Relaxed structures: Mn3FeAl4

In Mn3FeAl4, every Mn atom was replaced by Ti, Cr or Co. Each began in the structure of Mn3FeAl4, and the atoms and the lattice relaxed within its symmetry.

Ti3FeAl4 (P4/mmm), held on the lattice of Mn3FeAl4, relaxed in PBEsol (VASP):
{"group": "P4/mmm", "cell": {"a": 2.832, "c": 12.183}, "sites": [["Al", "2h", 0.5, 0.5, 0.1321], ["Al", "2h", 0.5, 0.5, 0.3982], ["Fe", "1b", 0, 0, 0.5], ["Ti", "1a", 0, 0, 0], ["Ti", "2g", 0, 0, 0.2634]]}
